Relaxed structures from a DFT study of Hf on As's site in As2Te3 (C2/m)

They can include metastable forms and reference structures, such as a clean host or a free molecule. Learned potentials proposed many of the starting structures, and made any amorphous part.

A periodic cell (As19HfTe30, charge +1), relaxed in r2SCAN+rVV10:
50
Lattice="-0.8559 0 9.9521 7.3066 -10.0542 0.0239 7.3066 10.0542 0.0239" pbc="T T T"
Te 5.471 -5.975 0.353
Te 5.323 -1.972 0.404
Te 12.823 0.003 0.379
Te 5.327 1.98 0.408
Te 5.475 5.979 0.36
As 10.161 4.08 1.349
As 10.167 -4.074 1.35
As 10.337 -0.005 1.477
As 2.777 -1.976 1.566
As 2.778 1.991 1.559
Te 7.57 -3.947 2.72
Te 7.62 0.003 2.693
Te 7.577 3.951 2.74
Te 7.477 -8.069 2.966
Te 7.482 8.075 2.98
Te 3.647 -4.028 3.374
Te 11.072 -2.024 3.433
Te 11.083 2.022 3.432
Te 3.634 4.038 3.375
Te 3.458 0.005 3.473
As 8.571 -1.97 4.238
As 8.584 1.969 4.247
As 8.469 -5.942 4.287
As 8.486 5.948 4.301
Hf 1.052 0.008 4.982
As 12.214 0.01 5.401
As 5.338 -5.984 5.642
As 5.153 -1.98 5.633
As 5.163 1.987 5.644
As 5.362 5.994 5.657
Te 2.585 -2 6.505
Te 2.592 2.009 6.506
Te 10.229 -3.993 6.597
Te 10.211 3.994 6.596
Te 9.961 -0.002 6.73
Te 6.398 -8.216 6.862
Te 6.401 8.222 6.876
Te 6.256 -3.914 7.138
Te 6.171 -0.001 7.115
Te 6.272 3.917 7.152
As 3.628 -4.079 8.623
As 10.959 -1.978 8.59
As 10.952 1.982 8.591
As 3.636 4.086 8.623
As 3.494 0.003 8.772
Te 8.39 -5.992 9.631
Te 8.478 -1.971 9.612
Te 8.474 1.97 9.617
Te 8.382 5.996 9.639
Te 0.967 0.003 9.702

A periodic cell (As19HfTe30, charge -1), relaxed in r2SCAN+rVV10:
50
Lattice="-0.8559 0 9.9521 7.3066 -10.0542 0.0239 7.3066 10.0542 0.0239" pbc="T T T"
Te 5.417 -6.013 0.37
Te 5.323 -1.972 0.427
Te 12.734 0.005 0.391
Te 5.324 1.975 0.424
Te 5.417 6.017 0.371
As 10.097 -4.118 1.351
As 10.097 4.12 1.352
As 10.294 0.002 1.534
As 2.763 -1.943 1.589
As 2.764 1.945 1.588
Te 7.495 -3.953 2.679
Te 7.532 0.003 2.7
Te 7.493 3.954 2.68
Te 7.463 -8.186 3.019
Te 7.46 8.19 3.02
Te 3.557 -4.036 3.416
Te 10.99 -2.038 3.424
Te 3.491 0.001 3.449
Te 10.991 2.041 3.421
Te 3.561 4.039 3.414
As 8.382 -5.924 4.233
As 8.484 -1.987 4.207
As 8.487 1.99 4.208
As 8.377 5.93 4.233
Hf 1.064 0.003 5.022
As 12.148 0.003 5.376
As 5.512 -5.936 5.79
As 5.292 -1.982 5.766
As 5.292 1.98 5.766
As 5.507 5.938 5.788
Te 10.303 -4.011 6.534
Te 2.7 -1.99 6.52
Te 2.7 1.992 6.52
Te 10.305 4.015 6.532
Te 9.884 0.001 6.707
Te 6.464 -8.429 6.861
Te 6.467 8.437 6.86
Te 6.343 -3.917 7.263
Te 6.221 0.001 7.253
Te 6.343 3.921 7.258
As 10.864 -1.978 8.582
As 10.858 1.983 8.576
As 3.63 -4.08 8.656
As 3.504 0 8.729
As 3.632 4.082 8.656
Te 8.352 -6.025 9.602
Te 8.402 -1.987 9.621
Te 8.397 1.99 9.618
Te 8.349 6.025 9.602
Te 0.974 0.001 9.712

A periodic cell (As19HfTe30, charge -1, atomic moments summing to 1.2 μB), relaxed in r2SCAN+rVV10:
50
Lattice="-0.8559 0 9.9521 7.3066 -10.0542 0.0239 7.3066 10.0542 0.0239" pbc="T T T"
Te 12.81 0.004 0.33
Te 5.471 -5.955 0.35
Te 5.306 -1.953 0.42
Te 5.309 1.958 0.421
Te 5.476 5.96 0.357
As 10.191 -4.06 1.324
As 10.183 4.066 1.323
As 10.385 0.001 1.511
As 2.74 -1.957 1.596
As 2.742 1.967 1.591
Te 7.563 -3.897 2.731
Te 7.561 3.905 2.742
Te 7.638 0.002 2.768
Te 7.452 -8.069 2.958
Te 7.454 8.074 2.964
Te 3.631 -4.02 3.384
Te 11.136 -2.023 3.403
Te 11.137 2.025 3.403
Te 3.628 4.026 3.385
Te 3.36 0.005 3.475
As 8.455 -5.913 4.238
As 8.461 5.921 4.246
As 8.647 -1.979 4.256
As 8.649 1.983 4.259
Hf 0.871 0.007 5.011
As 12.568 0.006 5.289
As 5.411 -5.929 5.711
As 5.117 -1.974 5.654
As 5.123 1.974 5.661
As 5.425 5.933 5.719
Te 10.252 -4.004 6.547
Te 2.563 -1.978 6.527
Te 2.567 1.982 6.53
Te 10.238 4.01 6.548
Te 9.906 0 6.758
Te 6.443 -8.266 6.912
Te 6.45 8.281 6.915
Te 6.138 -0.003 7.111
Te 6.262 -3.864 7.169
Te 6.272 3.865 7.175
As 10.89 -1.91 8.48
As 10.882 1.917 8.478
As 3.626 -4.039 8.674
As 3.454 0.002 8.726
As 3.632 4.046 8.674
Te 8.368 -5.973 9.622
Te 8.473 -1.969 9.613
Te 8.466 1.97 9.617
Te 8.361 5.978 9.625
Te 0.938 0.002 9.722

A periodic cell (As19HfTe30, charge -3), relaxed in r2SCAN+rVV10:
50
Lattice="-0.8559 0 9.9521 7.3066 -10.0542 0.0239 7.3066 10.0542 0.0239" pbc="T T T"
Te 12.764 0.001 0.299
Te 5.504 -5.95 0.383
Te 5.358 -1.917 0.411
Te 5.332 1.964 0.408
Te 5.467 5.971 0.394
As 10.174 -4.011 1.349
As 10.217 4.048 1.341
As 10.377 0.02 1.519
As 2.782 -1.956 1.599
As 2.74 1.97 1.594
Te 7.559 3.89 2.746
Te 7.529 -3.842 2.765
Te 7.634 0.032 2.848
Te 7.501 -8.122 2.94
Te 7.523 8.113 2.944
Te 11.154 -2.027 3.348
Te 3.641 -4.008 3.436
Te 11.164 2.048 3.362
Te 3.589 4.029 3.429
Te 3.414 0.021 3.462
As 8.405 -5.893 4.21
As 8.454 5.919 4.216
As 8.699 -1.962 4.284
As 8.704 2.019 4.279
Hf 0.915 0.006 5.014
As 12.814 -0.017 5.133
As 5.067 -1.939 5.664
As 5.069 2.014 5.69
As 5.527 -5.916 5.797
As 5.43 5.938 5.76
Te 10.219 -3.994 6.503
Te 10.308 4.026 6.509
Te 2.543 -1.963 6.575
Te 2.54 1.99 6.578
Te 9.749 0.016 6.826
Te 6.446 -8.409 6.933
Te 6.404 8.356 6.925
Te 6.081 0.023 7.101
Te 6.283 -3.805 7.161
Te 6.26 3.889 7.186
As 10.794 -1.862 8.416
As 10.827 1.893 8.404
As 3.673 -4.013 8.739
As 3.452 0.026 8.67
As 3.629 4.041 8.752
Te 8.354 -5.983 9.649
Te 8.418 -1.991 9.64
Te 8.456 2.034 9.628
Te 8.391 6.008 9.636
Te 0.946 -0.003 9.76

A periodic cell (As19HfTe30, charge -2, atomic moments summing to 0.5 μB), relaxed in r2SCAN+rVV10:
50
Lattice="-0.8559 0 9.9521 7.3066 -10.0542 0.0239 7.3066 10.0542 0.0239" pbc="T T T"
Te 12.787 0.002 0.312
Te 5.515 -5.941 0.375
Te 5.342 -1.916 0.403
Te 5.321 1.956 0.395
Te 5.485 5.965 0.383
As 10.206 -4 1.355
As 10.241 4.033 1.35
As 10.387 0.021 1.509
As 2.784 -1.959 1.595
As 2.754 1.973 1.588
Te 7.572 -3.856 2.792
Te 7.662 0.025 2.845
Te 7.596 3.906 2.78
Te 7.507 -8.05 2.953
Te 7.519 8.056 2.957
Te 3.697 -4.005 3.422
Te 11.188 -2.019 3.356
Te 11.193 2.046 3.366
Te 3.663 4.029 3.416
Te 3.396 0.019 3.475
As 8.483 -5.899 4.253
As 8.74 -1.952 4.305
As 8.738 1.999 4.295
As 8.513 5.928 4.259
Hf 0.906 0.011 5.014
As 12.799 -0.004 5.171
As 5.023 -1.951 5.625
As 5.021 2.004 5.634
As 5.428 -5.919 5.717
As 5.361 5.951 5.691
Te 10.19 -3.986 6.542
Te 10.251 4.018 6.549
Te 2.499 -1.965 6.571
Te 2.498 1.996 6.571
Te 6.413 -8.31 6.923
Te 9.713 0.014 6.853
Te 6.378 8.282 6.916
Te 6.256 -3.817 7.123
Te 6.029 0.022 7.095
Te 6.231 3.881 7.126
As 10.817 -1.861 8.423
As 10.844 1.883 8.414
As 3.654 -4.022 8.725
As 3.446 0.019 8.68
As 3.623 4.049 8.733
Te 8.469 2.027 9.643
Te 8.399 5.999 9.649
Te 8.37 -5.976 9.657
Te 8.437 -1.988 9.653
Te 0.937 0 9.774

A periodic cell (As19HfTe30, atomic moments summing to 0.5 μB), relaxed in r2SCAN+rVV10:
50
Lattice="-0.8559 0 9.9521 7.3066 -10.0542 0.0239 7.3066 10.0542 0.0239" pbc="T T T"
Te 5.446 -5.988 0.347
Te 5.324 -1.964 0.421
Te 12.79 0.005 0.367
Te 5.328 1.974 0.425
Te 5.449 5.993 0.353
As 10.129 -4.104 1.337
As 10.124 4.111 1.335
As 10.335 -0.003 1.509
As 2.766 -1.955 1.589
As 2.767 1.969 1.58
Te 7.551 -3.94 2.713
Te 7.612 0.004 2.707
Te 7.559 3.943 2.727
Te 7.47 -8.119 2.991
Te 7.473 8.126 2.998
Te 3.608 -4.029 3.392
Te 11.067 -2.034 3.417
Te 11.074 2.033 3.416
Te 3.607 4.037 3.391
Te 3.461 0.006 3.47
As 8.576 -1.975 4.229
As 8.586 1.975 4.238
As 8.44 -5.932 4.263
As 8.445 5.939 4.273
Hf 1.026 0.007 5.015
As 12.175 0.012 5.377
As 5.415 -5.952 5.717
As 5.196 -1.988 5.679
As 5.202 1.992 5.688
As 5.437 5.963 5.727
Te 2.62 -1.993 6.506
Te 2.624 2.006 6.509
Te 10.268 -4.002 6.562
Te 10.249 4.008 6.563
Te 9.914 0 6.709
Te 6.428 -8.327 6.856
Te 6.436 8.342 6.863
Te 6.187 -0.002 7.141
Te 6.282 -3.9 7.197
Te 6.294 3.903 7.205
As 3.624 -4.064 8.641
As 10.919 -1.974 8.577
As 10.909 1.984 8.575
As 3.629 4.074 8.64
As 3.493 0.005 8.754
Te 8.356 -6.008 9.609
Te 8.452 -1.97 9.615
Te 8.445 1.972 9.62
Te 8.351 6.012 9.617
Te 0.965 0.001 9.716

A periodic cell (As19HfTe30, charge +1), relaxed in r2SCAN+rVV10:
50
Lattice="-0.8559 0 9.9521 7.3066 -10.0542 0.0239 7.3066 10.0542 0.0239" pbc="T T T"
Te 5.507 -2.02 0.317
Te 5.508 2.018 0.314
Te 5.386 -6.096 0.369
Te 5.393 6.096 0.366
Te 12.693 -0.001 0.476
As 10.137 -3.924 1.388
As 10.13 3.926 1.389
As 2.999 -2.06 1.47
As 10.181 0.002 1.476
As 3.001 2.06 1.465
Te 7.368 -0.004 2.63
Te 7.435 -4.074 2.706
Te 7.431 4.072 2.706
Te 7.578 -8.018 2.848
Te 7.576 8.017 2.848
Te 3.732 -4.047 3.437
Te 3.739 -0.004 3.42
Te 3.738 4.04 3.439
Te 10.84 -2.007 3.474
Te 10.834 2.004 3.472
As 8.321 -2.011 4.154
As 8.316 2.006 4.152
As 8.565 -6.04 4.339
As 1.263 -0.001 4.29
As 8.56 6.037 4.338
As 5.071 -2.142 5.588
As 5.07 2.142 5.582
As 5.311 -6.085 5.763
As 12.664 0.005 5.797
As 5.311 6.089 5.758
Te 2.642 -2.04 6.623
Te 10.177 0.001 6.608
Te 2.644 2.033 6.618
Te 10.145 -3.963 6.652
Te 10.146 3.963 6.654
Te 6.1 -0.004 7.03
Te 6.263 -4.012 7.142
Te 6.261 4.013 7.135
Te 6.326 -8.059 7.292
Te 6.325 8.065 7.287
Hf 3.593 -0.003 8.48
As 3.599 -4.19 8.579
As 10.931 -1.929 8.586
As 10.93 1.931 8.59
As 3.604 4.191 8.575
Te 8.394 -1.966 9.603
Te 8.39 1.96 9.601
Te 8.408 -6 9.666
Te 1.123 -0.002 9.737
Te 8.402 5.996 9.662

A periodic cell (As19HfTe30, charge -1), relaxed in r2SCAN+rVV10:
50
Lattice="-0.8559 0 9.9521 7.3066 -10.0542 0.0239 7.3066 10.0542 0.0239" pbc="T T T"
Te 5.494 1.896 0.21
Te 5.324 -6.144 0.447
Te 5.506 -2.114 0.362
Te 5.325 6.076 0.353
Te 12.624 -0.029 0.491
As 2.956 -2.077 1.347
As 10.064 -3.999 1.356
As 3.072 1.88 1.435
As 10.096 0.015 1.484
As 10.098 4.019 1.48
Te 7.346 4.06 2.604
Te 7.329 -0.022 2.667
Te 7.589 -8.062 2.791
Te 7.392 -4.115 2.772
Te 7.518 8.036 2.779
Te 3.63 -4.105 3.359
Te 10.787 -2.002 3.428
Te 3.761 -0.088 3.386
Te 3.757 4.083 3.351
Te 10.784 2.017 3.455
As 8.261 2.036 4.116
As 8.296 -2.034 4.213
As 8.462 6.031 4.238
As 8.591 -6.093 4.286
As 1.286 -0.046 4.25
As 5.176 2.403 5.447
As 5.218 6.218 5.714
As 12.681 0.004 5.83
As 5.491 -6.115 5.881
As 5.253 -1.943 6.311
Te 2.588 -2.099 6.527
Te 10.171 0.015 6.563
Te 2.816 1.955 6.563
Te 10.256 3.94 6.61
Te 10.058 -3.982 6.655
Te 6.393 0.55 6.989
Te 6.275 4.169 7.053
Te 6.271 8.057 7.324
Te 6.376 -8.155 7.365
Te 6.35 -4.223 7.491
Hf 3.936 -0.258 8.219
As 3.65 -4.281 8.638
As 10.847 -1.949 8.601
As 10.826 1.912 8.61
As 3.576 4.11 8.551
Te 8.402 -6.113 9.649
Te 8.33 -1.985 9.608
Te 1.365 -0.03 9.57
Te 8.315 1.971 9.569
Te 8.365 5.955 9.612

A periodic cell (As19HfTe30, atomic moments summing to 0.5 μB), relaxed in r2SCAN+rVV10:
50
Lattice="-0.8559 0 9.9521 7.3066 -10.0542 0.0239 7.3066 10.0542 0.0239" pbc="T T T"
Te 5.505 -2.081 0.309
Te 5.47 1.964 0.263
Te 5.368 -6.135 0.428
Te 5.357 6.062 0.36
Te 12.65 0.009 0.506
As 10.053 -3.905 1.313
As 2.945 -2.095 1.325
As 10.108 3.981 1.436
As 10.108 0.031 1.487
As 3.044 1.957 1.501
Te 7.336 -0.028 2.639
Te 7.364 4.046 2.614
Te 7.434 -4.107 2.773
Te 7.525 8.025 2.767
Te 7.626 -8.037 2.874
Te 3.632 -4.1 3.32
Te 10.839 -1.997 3.427
Te 3.769 -0.073 3.361
Te 10.781 2.009 3.456
Te 3.822 4.049 3.451
As 8.248 2.011 4.129
As 8.332 -2.018 4.175
As 8.47 6.018 4.228
As 1.296 -0.06 4.257
As 8.618 -6.068 4.379
As 5.001 2.325 5.372
As 5.288 6.167 5.785
As 5.468 -6.107 5.856
As 5.264 -2.071 5.914
As 12.757 -0.017 5.865
Te 2.669 -2.098 6.597
Te 10.241 -0.002 6.582
Te 2.661 1.992 6.571
Te 10.255 3.935 6.607
Te 10.107 -3.956 6.657
Te 6.212 0.127 7.023
Te 6.243 4.002 7.02
Te 6.385 -8.106 7.373
Te 6.357 -4.083 7.35
Te 6.348 8.036 7.37
Hf 3.718 -0.112 8.363
As 3.654 -4.281 8.609
As 10.928 -1.911 8.635
As 10.877 1.918 8.607
As 3.56 4.178 8.565
Te 8.356 -1.956 9.607
Te 8.335 1.951 9.556
Te 8.386 5.951 9.583
Te 8.381 -6.041 9.676
Te 1.18 0.047 9.686

A periodic cell (As19HfTe30, charge +1), relaxed in r2SCAN+rVV10:
50
Lattice="-0.8559 0 9.9521 7.3066 -10.0542 0.0239 7.3066 10.0542 0.0239" pbc="T T T"
Te 5.487 -2.1 0.312
Te 5.493 1.963 0.259
Te 5.39 6.061 0.327
Te 5.374 -6.134 0.377
Te 12.677 0.004 0.463
As 10.104 -3.88 1.288
As 2.949 -2.112 1.376
As 3.023 1.948 1.45
As 10.123 3.95 1.402
As 10.15 0.031 1.451
Te 7.352 -0.051 2.591
Te 7.384 4.015 2.638
Te 7.47 -4.119 2.717
Te 7.54 8.002 2.801
Te 7.625 -8.04 2.881
Te 3.649 -4.108 3.322
Te 10.851 -2.019 3.435
Te 3.758 -0.085 3.374
Te 10.788 1.993 3.444
Te 3.83 4.012 3.48
As 8.333 -2.038 4.141
As 8.266 1.967 4.126
As 1.286 -0.057 4.283
As 8.502 5.997 4.268
As 8.618 -6.08 4.395
As 4.907 2.278 5.308
As 5.263 6.126 5.713
As 5.374 -6.101 5.779
As 5.196 -2.13 5.755
As 12.694 0.002 5.785
Te 10.095 -3.968 6.65
Te 2.667 -2.105 6.592
Te 10.206 -0.022 6.582
Te 2.615 1.985 6.575
Te 10.181 3.933 6.599
Te 6.162 -0.043 7.034
Te 6.208 4.004 6.963
Te 6.333 -8.081 7.329
Te 6.303 -4.086 7.251
Te 6.317 8.058 7.292
Hf 3.663 -0.096 8.412
As 3.576 4.184 8.524
As 3.602 -4.257 8.57
As 10.947 -1.919 8.582
As 10.891 1.918 8.585
Te 8.374 -1.972 9.575
Te 8.356 1.94 9.567
Te 8.38 5.95 9.59
Te 8.405 -6.045 9.671
Te 1.126 0.019 9.698

A periodic cell (As39HfTe60, charge +1), relaxed in r2SCAN+rVV10:
100
Lattice="-14.6132 0 -0.0479 -6.4507 10.0542 -9.9761 -6.4507 -10.0542 -9.9761" pbc="T T T"
Te -14.843 0.021 -19.62
As -17.384 0.013 -18.552
Te -12.678 -1.994 -17.111
Te -19.992 0.011 -17.111
Te -12.664 2.03 -17.075
Te -23.761 -0.005 -16.659
Te -16.455 -1.992 -16.632
Te -16.471 2.021 -16.621
As -11.628 -4.044 -15.637
As -18.898 -1.998 -15.603
As -11.588 0.008 -15.587
As -18.918 2.026 -15.604
As -11.61 4.063 -15.576
As -22.586 2.243 -14.652
As -15.104 -4.022 -14.397
As -22.413 -2.062 -14.417
As -15.089 0.014 -14.381
As -15.128 4.034 -14.387
Te -17.546 -4.004 -13.375
Te -17.536 0.004 -13.372
Te -17.577 4.022 -13.364
Te -10.255 -6.029 -13.327
Te -10.231 -2.006 -13.329
Te -10.263 2.003 -13.325
Te -10.287 6.083 -13.319
Te -21.33 -0.011 -12.964
Te -21.386 4.093 -13.017
Te -14.033 -6.029 -12.893
Te -21.326 -4.061 -12.914
Te -14.028 -1.998 -12.861
Te -14.041 2.025 -12.859
Te -14.061 6.047 -12.889
As -16.604 -1.981 -11.457
Hf -9.2 -0.018 -11.502
As -9.366 -8.061 -11.396
As -16.642 -6.02 -11.434
As -9.344 -4.115 -11.385
As -16.641 2.027 -11.444
As -9.344 4.129 -11.415
As -16.659 6.037 -11.441
As -9.367 8.094 -11.393
Te -19.179 -6.016 -10.353
Te -19.179 -1.995 -10.385
Te -19.2 2.011 -10.385
Te -19.206 6.041 -10.369
Te -11.896 -8.037 -10.323
Te -11.874 -4.016 -10.326
Te -11.829 0.019 -10.332
Te -11.88 4.046 -10.325
Te -11.901 8.065 -10.321
Te -15.678 -8.039 -9.704
Te -8.389 -6.055 -9.658
Te -15.67 -3.997 -9.706
Te -8.345 -2.03 -9.663
Te -15.677 0.025 -9.689
Te -8.348 2.048 -9.708
Te -15.689 4.033 -9.705
Te -8.388 6.076 -9.682
Te -15.689 8.047 -9.704
As -18.232 -3.911 -8.707
As -18.213 -8.061 -8.63
As -10.927 -6.042 -8.576
As -10.896 -2.001 -8.591
As -18.199 0.049 -8.638
As -10.903 2.047 -8.604
As -18.231 4.018 -8.647
As -10.927 6.072 -8.577
As -18.226 8.035 -8.631
Te -6.258 0.01 -7.172
Te -6.244 4.034 -7.175
Te -13.538 -6.023 -7.143
Te -6.22 -4.026 -7.127
Te -13.509 -2 -7.128
Te -13.493 2.043 -7.139
Te -13.521 6.049 -7.138
Te -17.325 -1.975 -6.685
Te -17.338 2.025 -6.703
Te -17.326 6.028 -6.685
Te -17.265 -6.002 -6.576
Te -10.022 -4.013 -6.631
Te -9.982 0.018 -6.637
Te -9.999 4.045 -6.64
As -5.183 2.01 -5.665
As -12.46 -4.006 -5.602
As -5.166 -1.976 -5.647
As -12.421 0.021 -5.617
As -12.432 4.044 -5.603
As -16.013 -3.915 -4.454
As -8.706 -2 -4.442
As -15.98 0.031 -4.425
As -8.686 2.019 -4.436
As -15.964 4.002 -4.421
Te -11.143 -1.998 -3.396
Te -3.824 0.029 -3.372
Te -11.124 2.031 -3.397
Te -14.908 -1.951 -2.908
Te -7.611 0.005 -2.921
Te -14.893 2.013 -2.902
As -10.185 0.006 -1.461
Te -12.733 0.033 -0.358

A periodic cell (As19HfTe30, charge +1), relaxed in r2SCAN+rVV10:
50
Lattice="-0.8559 0 9.9521 7.3066 -10.0542 0.0239 7.3066 10.0542 0.0239" pbc="T T T"
Te 5.477 -2.045 0.302
Te 5.473 2.024 0.297
Te 5.381 -6.101 0.39
Te 5.388 6.086 0.38
Te 12.674 -0.003 0.523
As 10.114 -3.894 1.377
As 2.979 -2.083 1.449
As 10.114 3.903 1.395
As 10.137 0.001 1.484
As 2.988 2.065 1.46
Te 7.325 -0.011 2.581
Te 7.423 -4.074 2.692
Te 7.41 4.058 2.686
Te 7.597 -8.02 2.899
Te 7.59 8.011 2.89
Te 3.738 -4.075 3.406
Te 3.783 -0.011 3.387
Te 3.764 4.055 3.429
Te 10.81 -1.999 3.474
Te 10.804 1.985 3.471
As 8.275 -2 4.142
As 8.266 1.984 4.137
As 1.326 -0.009 4.328
As 8.588 -6.039 4.372
As 8.573 6.023 4.354
As 5.003 -2.142 5.549
As 4.969 2.161 5.481
As 5.337 -6.117 5.784
As 5.324 6.113 5.773
As 12.744 -0.005 5.861
Te 10.139 -3.936 6.65
Te 2.574 -2.054 6.627
Te 10.242 -0.009 6.613
Te 2.571 2.032 6.616
Te 10.148 3.925 6.644
Te 6.003 0 6.955
Te 6.23 -4.01 7.124
Te 6.22 3.991 7.083
Te 6.343 -8.058 7.378
Te 6.34 8.045 7.376
Hf 3.57 -0.014 8.482
As 3.576 -4.245 8.58
As 10.942 -1.923 8.633
As 10.934 1.917 8.629
As 3.576 4.23 8.572
Te 8.383 -1.98 9.607
Te 8.379 1.965 9.606
Te 8.388 -6.001 9.676
Te 8.382 5.981 9.667
Te 1.083 0 9.762

A periodic cell (As39HfTe60, charge +1), relaxed in r2SCAN+rVV10:
100
Lattice="-14.6132 0 -0.0479 -6.4507 10.0542 -9.9761 -6.4507 -10.0542 -9.9761" pbc="T T T"
Te -14.845 0.002 -19.623
As -17.384 0.009 -18.556
Te -12.675 -2.012 -17.101
Te -19.99 0.008 -17.112
Te -12.674 2.028 -17.091
Te -23.768 -0.002 -16.66
Te -16.47 -2.009 -16.63
Te -16.477 2.005 -16.631
As -11.614 -4.049 -15.615
As -18.905 -1.999 -15.612
As -11.596 0.006 -15.601
As -18.914 2.021 -15.611
As -11.615 4.064 -15.605
As -22.548 2.127 -14.564
As -22.502 -2.116 -14.531
As -15.118 -4.038 -14.382
As -15.114 -0.009 -14.368
As -15.136 4.015 -14.385
Te -17.557 -4.018 -13.368
Te -17.554 0.001 -13.362
Te -17.571 4.015 -13.364
Te -10.267 -6.053 -13.321
Te -10.255 -1.998 -13.327
Te -10.285 2.001 -13.325
Te -10.272 6.07 -13.319
Te -21.372 -4.064 -12.974
Te -21.382 -0.001 -13.018
Te -21.379 4.048 -12.992
Te -14.052 -6.047 -12.89
Te -14.046 -2.02 -12.865
Te -14.05 2.005 -12.864
Te -14.063 6.027 -12.896
Hf -9.24 -0.001 -11.48
As -9.364 -8.085 -11.401
As -16.648 -6.041 -11.437
As -9.348 -4.131 -11.403
As -16.63 -2.012 -11.445
As -16.638 2.001 -11.446
As -9.353 4.116 -11.41
As -16.653 6.018 -11.434
As -9.366 8.066 -11.398
Te -19.193 -6.038 -10.353
Te -19.2 -2.013 -10.371
Te -19.206 2.019 -10.368
Te -11.899 -8.054 -10.317
Te -11.88 -4.033 -10.313
Te -11.867 -0.006 -10.323
Te -11.883 4.039 -10.317
Te -19.204 6.036 -10.35
Te -11.901 8.054 -10.324
Te -15.69 -8.046 -9.706
Te -8.394 -6.07 -9.682
Te -15.684 -4.015 -9.708
Te -8.346 -2.031 -9.692
Te -15.685 0.001 -9.694
Te -8.362 2.043 -9.701
Te -15.685 4.017 -9.71
Te -8.395 6.065 -9.685
Te -15.69 8.043 -9.707
As -18.235 -3.952 -8.669
As -18.24 3.982 -8.662
As -18.229 -8.037 -8.634
As -10.933 -6.051 -8.581
As -10.912 -2.016 -8.596
As -18.212 0.016 -8.644
As -10.927 2.048 -8.592
As -10.933 6.075 -8.579
As -18.231 8.049 -8.634
Te -6.248 -4.021 -7.156
Te -6.265 0.015 -7.175
Te -6.237 4.03 -7.153
Te -13.53 -6.037 -7.145
Te -13.509 -2.018 -7.118
Te -13.509 2.029 -7.123
Te -13.529 6.052 -7.138
Te -17.349 -1.992 -6.699
Te -17.337 1.999 -6.703
Te -10.019 4.027 -6.655
Te -17.3 -6.021 -6.63
Te -10.025 -4.029 -6.639
Te -9.992 0.002 -6.64
Te -17.312 6.028 -6.649
As -5.189 -1.977 -5.67
As -5.171 1.999 -5.661
As -12.45 -4.018 -5.609
As -12.42 0.008 -5.616
As -12.443 4.041 -5.615
As -16 -3.976 -4.441
As -8.712 -2.018 -4.434
As -15.977 -0.009 -4.405
As -8.704 1.994 -4.428
As -15.996 3.965 -4.435
Te -11.142 -2.011 -3.396
Te -3.823 0.004 -3.372
Te -11.134 2.013 -3.394
Te -14.907 -1.995 -2.904
Te -7.619 -0.012 -2.925
Te -14.907 1.983 -2.906
As -10.191 -0.01 -1.454
Te -12.744 0.006 -0.353

A periodic cell (As19HfTe30, charge +1), relaxed in r2SCAN+rVV10:
50
Lattice="-0.8559 0 9.9521 7.3066 -10.0542 0.0239 7.3066 10.0542 0.0239" pbc="T T T"
Te 5.43 -1.987 0.262
Te 5.433 2.075 0.312
Te 5.326 -6.095 0.356
Te 5.322 6.112 0.399
Te 12.619 -0.032 0.5
As 10.028 3.829 1.295
As 10.067 -3.959 1.415
As 2.96 -1.976 1.439
As 2.9 2.105 1.392
As 10.078 -0.057 1.456
Te 7.272 0.011 2.55
Te 7.317 -4.05 2.629
Te 7.393 4.101 2.714
Te 7.491 -8.027 2.823
Te 7.57 8.018 2.886
Te 3.6 4.095 3.329
Te 3.718 0.048 3.366
Te 10.762 1.986 3.441
Te 3.772 -4.057 3.474
Te 10.72 -2.01 3.462
As 8.178 -1.992 4.116
As 8.234 1.994 4.122
As 8.444 -6.023 4.277
As 1.256 0.026 4.294
As 8.549 6.069 4.402
As 4.832 -2.319 5.305
As 5.24 -6.173 5.751
As 5.129 2.101 5.753
As 5.35 6.095 5.799
As 12.718 -0.023 5.852
Te 10.141 -3.938 6.603
Te 2.537 -2.015 6.596
Te 10.203 -0.003 6.575
Te 2.595 2.087 6.602
Te 10.058 3.924 6.659
Te 6.151 -4.032 6.979
Te 6.08 0.008 7.023
Te 6.254 4.059 7.251
Te 6.304 -8.071 7.367
Te 6.321 8.042 7.387
Hf 3.62 0.067 8.411
As 3.515 -4.234 8.548
As 10.861 -1.938 8.603
As 10.9 1.886 8.603
As 3.551 4.255 8.578
Te 8.33 -5.975 9.605
Te 8.312 -1.971 9.554
Te 8.316 1.938 9.574
Te 1.085 -0.042 9.701
Te 8.343 6.007 9.671
